Relaxed structures: Ba4Sn2Bi5

In Ba4Sn2Bi5, a fraction x of the Sn atoms was replaced by Pb. Every composition used one cell of 11 atoms with 2 of these sites, and the atoms and the lattice relaxed.

Ba4Sn2Bi5 (P2/m), relaxed in HSE06 (our DFT code):
{"group": "P2/m", "cell": {"a": 8.221, "b": 5.18, "c": 9.856, "beta": 96.03}, "sites": [["Ba", "2m", 0.2552, 0, 0.5974], ["Ba", "2m", 0.2705, 0, 0.1219], ["Bi", "1b", 0, 0.5, 0], ["Bi", "2n", 0.0487, 0.5, 0.3371], ["Bi", "2n", 0.3578, 0.5, 0.8718], ["Sn", "2n", 0.4159, 0.5, 0.3657]]}

Ba4Sn2Bi5 (P2/m), relaxed in HISS (our DFT code):
{"group": "P2/m", "cell": {"a": 8.203, "b": 5.182, "c": 9.843, "beta": 96.29}, "sites": [["Ba", "2m", 0.2545, 0, 0.5981], ["Ba", "2m", 0.27, 0, 0.1218], ["Bi", "1b", 0, 0.5, 0], ["Bi", "2n", 0.052, 0.5, 0.3379], ["Bi", "2n", 0.3594, 0.5, 0.8738], ["Sn", "2n", 0.4169, 0.5, 0.3656]]}

Ba4Sn2Bi5 (P2/m), relaxed in LDA (SIESTA):
{"group": "P2/m", "cell": {"a": 8.158, "b": 4.968, "c": 9.76, "beta": 94.95}, "sites": [["Ba", "2m", 0.2545, 0, 0.5966], ["Ba", "2m", 0.2755, 0, 0.1229], ["Bi", "1b", 0, 0.5, 0], ["Bi", "2n", 0.0423, 0.5, 0.3329], ["Bi", "2n", 0.3557, 0.5, 0.8656], ["Sn", "2n", 0.4138, 0.5, 0.3677]]}

Ba4SnPbBi5 (Pm), relaxed in PBEsol (our DFT code):
{"group": "Pm", "cell": {"a": 8.22, "b": 5.044, "c": 9.835, "beta": 94.83}, "sites": [["Ba", "1a", 0.2524, 0, 0.6021], ["Ba", "1a", 0.2725, 0, 0.1222], ["Ba", "1a", 0.7295, 0, 0.8748], ["Ba", "1a", 0.7435, 0, 0.4036], ["Bi", "1b", 0.0016, 0.5, 0.9989], ["Bi", "1b", 0.0345, 0.5, 0.3348], ["Bi", "1b", 0.3662, 0.5, 0.8723], ["Bi", "1b", 0.6506, 0.5, 0.1253], ["Bi", "1b", 0.9526, 0.5, 0.6649], ["Pb", "1b", 0.4112, 0.5, 0.3648], ["Sn", "1b", 0.5854, 0.5, 0.6361]]}

Ba4SnPbBi5 (Pm), relaxed in HSE06 (our DFT code):
{"group": "Pm", "cell": {"a": 8.264, "b": 5.179, "c": 9.929, "beta": 95.73}, "sites": [["Ba", "1a", 0.2503, 0, 0.6007], ["Ba", "1a", 0.2706, 0, 0.1192], ["Ba", "1a", 0.7328, 0, 0.8755], ["Ba", "1a", 0.743, 0, 0.4036], ["Bi", "1b", 0.0002, 0.5, 0.0015], ["Bi", "1b", 0.0368, 0.5, 0.341], ["Bi", "1b", 0.3716, 0.5, 0.8727], ["Bi", "1b", 0.6546, 0.5, 0.1209], ["Bi", "1b", 0.9473, 0.5, 0.6664], ["Pb", "1b", 0.411, 0.5, 0.3624], ["Sn", "1b", 0.5818, 0.5, 0.636]]}

Ba4SnPbBi5 (Pm), relaxed in HISS (our DFT code):
{"group": "Pm", "cell": {"a": 8.25, "b": 5.184, "c": 9.915, "beta": 96.09}, "sites": [["Ba", "1a", 0.2483, 0, 0.6003], ["Ba", "1a", 0.2709, 0, 0.1181], ["Ba", "1a", 0.7336, 0, 0.8757], ["Ba", "1a", 0.7426, 0, 0.4028], ["Bi", "1b", 0.0388, 0.5, 0.3435], ["Bi", "1b", 0.3762, 0.5, 0.8729], ["Bi", "1b", 0.6567, 0.5, 0.1194], ["Bi", "1b", 0.9432, 0.5, 0.667], ["Bi", "1b", 0.9995, 0.5, 0.0023], ["Pb", "1b", 0.4107, 0.5, 0.3622], ["Sn", "1b", 0.5796, 0.5, 0.6357]]}

Ba4SnPbBi5 (Pm), relaxed in LDA (SIESTA):
{"group": "Pm", "cell": {"a": 8.224, "b": 4.96, "c": 9.794, "beta": 94.52}, "sites": [["Ba", "1a", 0.253, 0, 0.6025], ["Ba", "1a", 0.2735, 0, 0.1218], ["Ba", "1a", 0.7286, 0, 0.8762], ["Ba", "1a", 0.7431, 0, 0.4029], ["Bi", "1b", 0.002, 0.5, 0.9985], ["Bi", "1b", 0.0323, 0.5, 0.3323], ["Bi", "1b", 0.3643, 0.5, 0.8694], ["Bi", "1b", 0.6501, 0.5, 0.1291], ["Bi", "1b", 0.9557, 0.5, 0.666], ["Pb", "1b", 0.4094, 0.5, 0.3661], ["Sn", "1b", 0.588, 0.5, 0.6351]]}

Ba4Pb2Bi5 (P2/m), relaxed in PBEsol (our DFT code):
{"group": "P2/m", "cell": {"a": 8.282, "b": 5.035, "c": 9.879, "beta": 94.33}, "sites": [["Ba", "2m", 0.2537, 0, 0.6025], ["Ba", "2m", 0.2688, 0, 0.1235], ["Bi", "1b", 0, 0.5, 0], ["Bi", "2n", 0.0376, 0.5, 0.335], ["Bi", "2n", 0.3589, 0.5, 0.8776], ["Pb", "2n", 0.4108, 0.5, 0.3627]]}

Ba4Pb2Bi5 (P2/m), relaxed in HISS (our DFT code):
{"group": "P2/m", "cell": {"a": 8.273, "b": 5.185, "c": 9.966, "beta": 95.4}, "sites": [["Ba", "2m", 0.2516, 0, 0.6019], ["Ba", "2m", 0.2662, 0, 0.1223], ["Bi", "1b", 0, 0.5, 0], ["Bi", "2n", 0.0443, 0.5, 0.3383], ["Bi", "2n", 0.3597, 0.5, 0.8824], ["Pb", "2n", 0.4156, 0.5, 0.3611]]}

Ba4Pb2Bi5 (P2/m), relaxed in LDA (SIESTA):
{"group": "P2/m", "cell": {"a": 8.285, "b": 4.95, "c": 9.833, "beta": 94.05}, "sites": [["Ba", "2m", 0.2549, 0, 0.6032], ["Ba", "2m", 0.2696, 0, 0.123], ["Bi", "1b", 0, 0.5, 0], ["Bi", "2n", 0.035, 0.5, 0.3335], ["Bi", "2n", 0.3587, 0.5, 0.8749], ["Pb", "2n", 0.4083, 0.5, 0.3638]]}
